Relaxed structures: In2CrMnO6

One point defect at a time was put into In2CrMnO6: O vacancy (site 1 of 6); O vacancy (site 2 of 6). The perfect cell has 30 atoms. Its lattice was held, and the atoms relaxed.

In2CrMnO6 (P1), spin-polarized, relaxed in HSE06:
30
Lattice="-2.6606 1.8264 -4.638 5.1529 -2.8362 -4.6178 -7.6534 -4.6506 0.01" pbc="T T T"
Mn -5.161 -5.659 -9.242
In -0.054 -2.663 -8.571
O -4.267 -4.47 -7.947
O 0.993 -0.95 -7.931
O -1.978 -2.66 -7.815
Cr -2.585 -4.262 -6.889
Cr -0.087 0.393 -6.902
In -2.652 -1.22 -6.296
In 2.504 -1.224 -6.293
O -3.183 -5.716 -5.634
O -6.178 -4.163 -5.571
O -1.022 -4.167 -5.568
O -3.527 -3.022 -5.591
O 1.628 -3.026 -5.588
O -0.685 -1.061 -5.647
Mn -5.158 -2.827 -4.621
Mn -0.003 -2.831 -4.617
In -0.051 0.169 -3.95
In -2.549 -4.485 -3.937
O -6.658 -2.768 -3.3
O -1.502 -2.772 -3.297
O -4.265 -1.638 -3.326
O 0.891 -1.642 -3.322
O -4.473 -4.482 -3.18
O -1.975 0.172 -3.194
Cr -2.582 -1.43 -2.267
In -5.147 -3.042 -1.662
O -6.022 -4.845 -0.956
O -3.18 -2.884 -1.012
O -1.019 -1.334 -0.947

In2CrMnO6 (P1), spin-polarized, relaxed in PBEsol:
30
Lattice="-2.6541 1.8041 -4.5898 5.1747 -2.8324 -4.6016 -7.6901 -4.6608 0.0153" pbc="T T T"
In -0.042 -2.671 -8.493
O -4.258 -4.5 -7.863
O 1.007 -0.943 -7.863
O -2.004 -2.687 -7.784
Cr -2.584 -4.279 -6.855
Cr -0.066 0.374 -6.861
In -2.643 -1.239 -6.224
In 2.529 -1.23 -6.233
O -3.17 -5.756 -5.6
O 1.654 -3.057 -5.555
O -0.653 -1.103 -5.606
O -6.216 -4.176 -5.532
O -1.043 -4.168 -5.541
O -3.519 -3.065 -5.546
Mn -5.17 -2.839 -4.598
Mn 0.003 -2.831 -4.607
In -2.561 -4.483 -3.894
In -0.044 0.169 -3.9
O -6.685 -2.763 -3.255
O -1.512 -2.755 -3.265
O -4.26 -1.659 -3.271
O 0.913 -1.651 -3.28
O -4.523 -4.499 -3.185
O -2.006 0.153 -3.191
Cr -2.585 -1.438 -2.262
In -5.162 -3.051 -1.625
O -3.172 -2.915 -1.007
O -6.038 -4.877 -0.947
O -1.045 -1.328 -0.948
Mn -7.689 -4.652 0.001

In2CrMnO6 (P1), spin-polarized, relaxed in r2SCAN+rVV10:
30
Lattice="-2.6582 1.8097 -4.5988 5.1664 -2.8385 -4.6002 -7.6772 -4.6576 0.0079" pbc="T T T"
In -0.049 -2.675 -8.51
O -4.27 -4.493 -7.887
O 1.001 -0.957 -7.877
O -1.994 -2.675 -7.786
Cr -2.586 -4.279 -6.861
Cr -0.077 0.375 -6.866
In -2.648 -1.237 -6.239
In 2.52 -1.234 -6.242
O -3.179 -5.748 -5.606
O -3.522 -3.051 -5.552
O 1.645 -3.048 -5.555
O -0.669 -1.094 -5.611
O -6.198 -4.179 -5.541
O -1.031 -4.176 -5.544
Mn -5.169 -2.841 -4.599
Mn -0.002 -2.838 -4.602
In -2.558 -4.487 -3.908
In -0.048 0.167 -3.913
O -6.676 -2.773 -3.272
O -1.508 -2.77 -3.275
O -4.269 -1.651 -3.29
O 0.898 -1.648 -3.293
O -4.503 -4.488 -3.185
O -1.993 0.166 -3.189
Cr -2.586 -1.437 -2.264
In -5.157 -3.05 -1.637
O -3.178 -2.907 -1.009
O -6.031 -4.864 -0.95
O -1.03 -1.334 -0.947
Mn -7.678 -4.654 0.003

A neutral O vacancy (site 1 of 6) in In2CrMnO6 (P1), 30-atom cell, spin-polarized, relaxed in HSE06:
29
Lattice="-2.6606 1.8264 -4.638 5.1529 -2.8362 -4.6178 -7.6534 -4.6506 0.01" pbc="T T T"
In -0.037 -2.649 -8.611
O 0.969 -0.919 -7.875
O -1.945 -2.662 -7.794
Cr -7.742 -4.237 -6.875
Cr -2.478 -4.216 -6.787
In 2.442 -1.285 -6.26
In -2.658 -1.182 -6.302
O -3.232 -5.668 -5.698
O -3.557 -2.988 -5.697
O -6.148 -4.165 -5.589
O 1.584 -3.059 -5.57
O -0.698 -1.042 -5.624
O -1.024 -4.213 -5.523
O -8.59 -2.984 -5.547
Mn -2.55 -7.414 -4.677
Mn -5.123 -2.848 -4.631
Mn -0.041 -2.81 -4.602
In -0.078 0.217 -3.949
In -2.438 -4.701 -3.763
O -4.27 -1.638 -3.361
O -6.646 -2.753 -3.282
O -1.531 -2.791 -3.345
O 0.868 -1.607 -3.308
O -4.441 -4.497 -3.22
O -2.012 0.208 -3.202
Cr -2.593 -1.458 -2.302
In -5.109 -3.056 -1.697
O -3.173 -2.903 -1.04
O -1.098 -1.364 -1.01

A neutral O vacancy (site 1 of 6) in In2CrMnO6 (P1), 30-atom cell, spin-polarized, relaxed in PBEsol:
29
Lattice="-2.6541 1.8041 -4.5898 5.1747 -2.8324 -4.6016 -7.6901 -4.6608 0.0153" pbc="T T T"
In -0.062 -2.649 -8.543
O 1.005 -0.899 -7.865
O -1.996 -2.693 -7.751
Cr -7.762 -4.254 -6.85
Cr -2.548 -4.265 -6.755
In 2.506 -1.261 -6.198
In -2.658 -1.205 -6.237
O -3.177 -5.804 -5.613
O 1.608 -3.066 -5.575
O -3.568 -3.025 -5.623
O -0.664 -1.073 -5.597
O -6.193 -4.171 -5.543
O -1.045 -4.21 -5.492
Mn -2.552 -7.45 -4.631
Mn -5.124 -2.87 -4.583
Mn -0.052 -2.819 -4.614
In -0.053 0.2 -3.895
In -2.33 -4.808 -3.593
O -6.674 -2.752 -3.254
O -1.544 -2.764 -3.304
O -4.272 -1.635 -3.318
O 0.911 -1.614 -3.277
O -2.055 0.251 -3.255
O -4.452 -4.502 -3.201
Cr -2.611 -1.451 -2.323
In -5.137 -3.05 -1.653
O -3.158 -2.912 -1.05
O -1.108 -1.323 -1.016
O -6.038 -4.836 -0.908

A neutral O vacancy (site 1 of 6) in In2CrMnO6 (P1), 30-atom cell, spin-polarized, relaxed in r2SCAN:
29
Lattice="-2.6641 1.8184 -4.6284 5.1732 -2.8425 -4.6232 -7.6872 -4.6663 0.0094" pbc="T T T"
In -0.047 -2.661 -8.606
O 0.989 -0.918 -7.897
O -1.965 -2.675 -7.8
Cr -7.771 -4.256 -6.885
Cr -2.516 -4.247 -6.798
In 2.468 -1.284 -6.252
In -2.662 -1.195 -6.295
O -3.232 -5.728 -5.691
O -3.574 -3.005 -5.69
O -6.187 -4.184 -5.583
O 1.597 -3.073 -5.583
O -0.686 -1.063 -5.625
O -1.042 -4.225 -5.532
Mn -2.553 -7.448 -4.66
Mn -5.135 -2.868 -4.625
Mn -0.05 -2.822 -4.62
In -0.069 0.209 -3.938
In -2.398 -4.774 -3.713
O -6.674 -2.765 -3.281
O -1.541 -2.797 -3.333
O -4.28 -1.642 -3.344
O 0.882 -1.614 -3.3
O -4.45 -4.509 -3.222
O -2.031 0.213 -3.226
Cr -2.601 -1.461 -2.314
In -5.13 -3.06 -1.691
O -3.177 -2.915 -1.038
O -1.087 -1.341 -1
O -5.997 -4.827 -0.913

A neutral O vacancy (site 1 of 6) in In2CrMnO6 (P1), 30-atom cell, spin-polarized, relaxed in r2SCAN+rVV10:
29
Lattice="-2.6582 1.8097 -4.5988 5.1664 -2.8385 -4.6002 -7.6772 -4.6576 0.0079" pbc="T T T"
In -0.044 -2.66 -8.549
O 0.993 -0.918 -7.857
O -1.97 -2.67 -7.767
Cr -7.758 -4.253 -6.849
Cr -2.527 -4.246 -6.776
In 2.47 -1.284 -6.205
In -2.656 -1.201 -6.246
O -3.22 -5.729 -5.66
O -3.569 -3.008 -5.654
O -6.18 -4.179 -5.553
O 1.596 -3.074 -5.556
O -0.678 -1.07 -5.595
O -1.044 -4.215 -5.51
Mn -2.543 -7.439 -4.63
Mn -5.129 -2.866 -4.598
Mn -0.05 -2.825 -4.597
In -0.066 0.201 -3.905
In -2.389 -4.77 -3.686
O -6.666 -2.759 -3.267
O -1.54 -2.791 -3.317
O -4.272 -1.641 -3.324
O 0.885 -1.615 -3.284
O -4.444 -4.497 -3.211
O -2.032 0.213 -3.214
Cr -2.596 -1.459 -2.303
In -5.124 -3.051 -1.674
O -3.168 -2.914 -1.033
O -1.083 -1.334 -0.995
O -5.994 -4.821 -0.912

A neutral O vacancy (site 2 of 6) in In2CrMnO6 (P1), 30-atom cell, spin-polarized, relaxed in HSE06:
29
Lattice="-2.6606 1.8264 -4.638 5.1529 -2.8362 -4.6178 -7.6534 -4.6506 0.01" pbc="T T T"
In -0.04 -2.659 -8.568
O 0.997 -0.942 -7.956
O -4.24 -4.47 -7.911
O -1.994 -2.691 -7.834
Cr -2.539 -4.304 -6.932
Cr -0.114 0.38 -6.922
In 2.488 -1.232 -6.279
In -2.714 -1.318 -6.222
O -0.715 -1.07 -5.675
O -3.219 -5.607 -5.585
O -6.219 -4.194 -5.633
O -1.044 -4.149 -5.562
O 1.639 -3.03 -5.564
Mn -5.126 -2.785 -4.703
Mn -0.007 -2.829 -4.602
Mn -2.648 1.818 -4.636
In -0.036 0.164 -3.983
In -2.522 -4.526 -3.863
O -1.527 -2.768 -3.311
O 0.861 -1.654 -3.328
O -4.203 -1.594 -3.306
O -4.478 -4.468 -3.213
O -6.706 -2.796 -3.211
O -1.952 0.204 -3.182
Cr -2.564 -1.402 -2.26
In -5.13 -3.027 -1.701
O -6.019 -4.829 -0.957
O -3.167 -2.874 -1.021
O -0.997 -1.324 -0.952

A neutral O vacancy (site 2 of 6) in In2CrMnO6 (P1), 30-atom cell, spin-polarized, relaxed in PBEsol:
29
Lattice="-2.6541 1.8041 -4.5898 5.1747 -2.8324 -4.6016 -7.6901 -4.6608 0.0153" pbc="T T T"
In -0.009 -2.668 -8.486
O -1.994 -2.715 -7.866
O 1.004 -0.913 -7.88
O -4.241 -4.486 -7.828
Cr -2.552 -4.265 -6.875
In 2.499 -1.223 -6.228
In -2.764 -1.542 -5.981
O -0.68 -1.079 -5.664
O -3.205 -5.667 -5.562
O -6.202 -4.114 -5.588
O 1.669 -3.073 -5.551
O -1.047 -4.131 -5.536
Mn -5.15 -2.838 -4.598
Mn 0.03 -2.826 -4.553
In -0.061 0.19 -3.954
In -2.533 -4.503 -3.848
O 0.92 -1.603 -3.354
O -4.542 -4.418 -3.263
O -1.508 -2.746 -3.285
O -4.225 -1.676 -3.274
O -6.723 -2.78 -3.186
O -2.006 0.155 -3.168
Cr 2.524 -1.418 -2.318
Cr -2.526 -1.453 -2.249
In -5.147 -3.025 -1.614
O -6.043 -4.854 -0.967
O -3.137 -2.98 -0.995
O -1.019 -1.362 -0.952
Mn -7.701 -4.643 -0.03

A neutral O vacancy (site 2 of 6) in In2CrMnO6 (P1), 30-atom cell, spin-polarized, relaxed in r2SCAN:
29
Lattice="-2.6641 1.8184 -4.6284 5.1732 -2.8425 -4.6232 -7.6872 -4.6663 0.0094" pbc="T T T"
In -0.039 -2.665 -8.565
O -4.253 -4.491 -7.897
O -2.004 -2.705 -7.856
O 1.002 -0.943 -7.938
Cr -2.549 -4.31 -6.933
Cr -0.12 0.375 -6.929
In 2.502 -1.23 -6.277
In -2.753 -1.419 -6.141
O -0.713 -1.086 -5.677
O -3.216 -5.662 -5.595
O -6.22 -4.172 -5.623
O -1.048 -4.159 -5.565
O 1.657 -3.049 -5.572
Mn -5.134 -2.807 -4.675
Mn 0.004 -2.834 -4.592
In -0.04 0.172 -3.985
In -2.538 -4.53 -3.876
O -1.529 -2.772 -3.301
O -4.221 -1.629 -3.316
O 0.878 -1.641 -3.335
O -4.513 -4.473 -3.233
O -6.712 -2.792 -3.227
O -1.97 0.192 -3.188
Cr -2.559 -1.42 -2.266
In -5.151 -3.039 -1.676
O -6.039 -4.854 -0.96
O -3.177 -2.903 -1.016
O -1.011 -1.347 -0.953
Mn 0.004 -0.003 -0.017

A neutral O vacancy (site 2 of 6) in In2CrMnO6 (P1), 30-atom cell, spin-polarized, relaxed in r2SCAN+rVV10:
29
Lattice="-2.6582 1.8097 -4.5988 5.1664 -2.8385 -4.6002 -7.6772 -4.6576 0.0079" pbc="T T T"
In -0.039 -2.666 -8.508
O -4.246 -4.49 -7.853
O 1.001 -0.944 -7.895
O -2.005 -2.701 -7.82
Cr -2.549 -4.302 -6.891
In 2.499 -1.232 -6.233
In -2.753 -1.442 -6.079
O -3.206 -5.665 -5.565
O -6.205 -4.158 -5.596
O -0.708 -1.09 -5.648
O -1.045 -4.151 -5.538
O 1.656 -3.051 -5.545
Mn -5.118 -2.812 -4.647
Mn 0.006 -2.83 -4.565
In -0.04 0.175 -3.956
In -2.534 -4.521 -3.85
O -1.524 -2.766 -3.284
O -4.214 -1.634 -3.302
O 0.882 -1.633 -3.324
O -4.513 -4.459 -3.228
O -6.698 -2.783 -3.213
O -1.972 0.189 -3.175
Cr -2.551 -1.424 -2.256
Cr 2.538 -1.438 -2.295
In -5.145 -3.033 -1.655
O -6.032 -4.847 -0.959
O -3.17 -2.907 -1.011
O -1.007 -1.35 -0.952
Mn 0.001 -0.003 -0.02
